Relaxed structures: Ge7Si

A uniaxial stress strained Ge7Si along [11-20]. Positive strain is tensile. The atoms and the rest of the lattice relaxed, so that the only stress is the imposed one.

Ge7Si (P3m1), relaxed in PBEsol (GPAW):
{"group": "P3m1", "cell": {"a": 3.989, "c": 13.081}, "sites": [["Ge", "1a", 0, 0, 0.6589], ["Ge", "1b", "1/3", "2/3", 0.0915], ["Ge", "1b", "1/3", "2/3", 0.4076], ["Ge", "1b", "1/3", "2/3", 0.595], ["Ge", "1b", "1/3", "2/3", 0.9035], ["Ge", "1c", "2/3", "1/3", 0.155], ["Ge", "1c", "2/3", "1/3", 0.3442], ["Si", "1a", 0, 0, 0.8443]]}

Ge7Si (P3m1), relaxed in LDA (CP2K):
{"group": "P3m1", "cell": {"a": 3.925, "c": 12.883}, "sites": [["Ge", "1a", 0, 0, 0.6585], ["Ge", "1b", "1/3", "2/3", 0.0917], ["Ge", "1b", "1/3", "2/3", 0.4075], ["Ge", "1b", "1/3", "2/3", 0.5946], ["Ge", "1b", "1/3", "2/3", 0.9041], ["Ge", "1c", "2/3", "1/3", 0.1551], ["Ge", "1c", "2/3", "1/3", 0.3442], ["Si", "1a", 0, 0, 0.8442]]}

Ge7Si (P3m1), -0.75% uniaxial strain along [11-20], relaxed in PBEsol (GPAW):
{"group": "Cm", "cell": {"a": 6.923, "b": 3.959, "c": 13.095, "beta": 90.0}, "sites": [["Ge", "2a", 0.1666, 0.5, 0.4078], ["Ge", "2a", 0.1667, 0.5, 0.0913], ["Ge", "2a", 0.1667, 0.5, 0.9037], ["Ge", "2a", 0.1667, 0.5, 0.5949], ["Ge", "2a", 0.3343, 0, 0.344], ["Ge", "2a", 0.3343, 0, 0.1551], ["Ge", "2a", 0.499, 0.5, 0.6591], ["Si", "2a", 0.4991, 0.5, 0.8442]]}

Ge7Si (P3m1), -0.75% uniaxial strain along [11-20], relaxed in r2SCAN (GPAW):
{"group": "Cm", "cell": {"a": 6.916, "b": 3.956, "c": 13.097, "beta": 90.0}, "sites": [["Ge", "2a", 0.1666, 0.5, 0.5947], ["Ge", "2a", 0.1666, 0.5, 0.9039], ["Ge", "2a", 0.1667, 0.5, 0.4077], ["Ge", "2a", 0.1667, 0.5, 0.0915], ["Ge", "2a", 0.3342, 0, 0.344], ["Ge", "2a", 0.3343, 0, 0.1552], ["Ge", "2a", 0.499, 0.5, 0.6589], ["Si", "2a", 0.4991, 0.5, 0.8441]]}

Ge7Si (P3m1), -1.5% uniaxial strain along [11-20], relaxed in PBEsol (GPAW):
{"group": "Cm", "cell": {"a": 6.938, "b": 3.929, "c": 13.108, "beta": 90.0}, "sites": [["Ge", "2a", 0.1665, 0.5, 0.4079], ["Ge", "2a", 0.1666, 0.5, 0.0912], ["Ge", "2a", 0.1667, 0.5, 0.9038], ["Ge", "2a", 0.1668, 0.5, 0.5948], ["Ge", "2a", 0.3352, 0, 0.3438], ["Ge", "2a", 0.3353, 0, 0.1552], ["Ge", "2a", 0.4981, 0.5, 0.6592], ["Si", "2a", 0.4982, 0.5, 0.8441]]}

Ge7Si (P3m1), -1.5% uniaxial strain along [11-20], relaxed in r2SCAN (GPAW):
{"group": "Cm", "cell": {"a": 6.928, "b": 3.926, "c": 13.108, "beta": 90.0}, "sites": [["Ge", "2a", 0.1666, 0.5, 0.9041], ["Ge", "2a", 0.1666, 0.5, 0.5946], ["Ge", "2a", 0.1666, 0.5, 0.4078], ["Ge", "2a", 0.1667, 0.5, 0.0913], ["Ge", "2a", 0.3351, 0, 0.3439], ["Ge", "2a", 0.3352, 0, 0.1553], ["Ge", "2a", 0.4981, 0.5, 0.659], ["Si", "2a", 0.4983, 0.5, 0.844]]}

Ge7Si (P3m1), -2.25% uniaxial strain along [11-20], relaxed in PBEsol (GPAW):
{"group": "Cm", "cell": {"a": 6.953, "b": 3.9, "c": 13.122, "beta": 90.0}, "sites": [["Ge", "2a", 0.1664, 0.5, 0.5919], ["Ge", "2a", 0.1665, 0.5, 0.909], ["Ge", "2a", 0.1668, 0.5, 0.0962], ["Ge", "2a", 0.1668, 0.5, 0.4053], ["Ge", "2a", 0.3364, 0, 0.6564], ["Ge", "2a", 0.3364, 0, 0.8446], ["Ge", "2a", 0.4969, 0.5, 0.3405], ["Si", "2a", 0.4972, 0.5, 0.1561]]}

Ge7Si (P3m1), -2.25% uniaxial strain along [11-20], relaxed in r2SCAN (GPAW):
{"group": "Cm", "cell": {"a": 6.94, "b": 3.896, "c": 13.119, "beta": 90.0}, "sites": [["Ge", "2a", 0.1666, 0.5, 0.9042], ["Ge", "2a", 0.1666, 0.5, 0.4079], ["Ge", "2a", 0.1666, 0.5, 0.0912], ["Ge", "2a", 0.1667, 0.5, 0.5944], ["Ge", "2a", 0.336, 0, 0.3437], ["Ge", "2a", 0.336, 0, 0.1555], ["Ge", "2a", 0.4973, 0.5, 0.6592], ["Si", "2a", 0.4975, 0.5, 0.8439]]}

Ge7Si (P3m1), -2.25% uniaxial strain along [11-20], relaxed in LDA (CP2K):
{"group": "Cm", "cell": {"a": 6.834, "b": 3.836, "c": 12.916, "beta": 90.0}, "sites": [["Ge", "2a", 0.1665, 0.5, 0.5943], ["Ge", "2a", 0.1666, 0.5, 0.4079], ["Ge", "2a", 0.1667, 0.5, 0.0914], ["Ge", "2a", 0.1667, 0.5, 0.9044], ["Ge", "2a", 0.336, 0, 0.3438], ["Ge", "2a", 0.3361, 0, 0.1555], ["Ge", "2a", 0.4972, 0.5, 0.6589], ["Si", "2a", 0.4975, 0.5, 0.8439]]}

Ge7Si (P3m1), -2.25% uniaxial strain along [11-20], other dimensions held, relaxed in PBEsol (GPAW):
{"group": "Cm", "cell": {"a": 6.91, "b": 3.9, "c": 13.081, "beta": 90.0}, "sites": [["Ge", "2a", 0.1665, 0.5, 0.592], ["Ge", "2a", 0.1666, 0.5, 0.909], ["Ge", "2a", 0.1667, 0.5, 0.4054], ["Ge", "2a", 0.1668, 0.5, 0.0961], ["Ge", "2a", 0.3357, 0, 0.6564], ["Ge", "2a", 0.3357, 0, 0.8446], ["Ge", "2a", 0.4975, 0.5, 0.3406], ["Si", "2a", 0.4978, 0.5, 0.156]]}

Ge7Si (P3m1), -2.25% uniaxial strain along [11-20], other dimensions held, relaxed in r2SCAN (GPAW):
{"group": "Cm", "cell": {"a": 6.904, "b": 3.896, "c": 13.086, "beta": 90.0}, "sites": [["Ge", "2a", 0.1666, 0.5, 0.9088], ["Ge", "2a", 0.1666, 0.5, 0.592], ["Ge", "2a", 0.1667, 0.5, 0.0958], ["Ge", "2a", 0.1667, 0.5, 0.4056], ["Ge", "2a", 0.3355, 0, 0.8445], ["Ge", "2a", 0.3355, 0, 0.6563], ["Ge", "2a", 0.4978, 0.5, 0.3408], ["Si", "2a", 0.4979, 0.5, 0.1561]]}
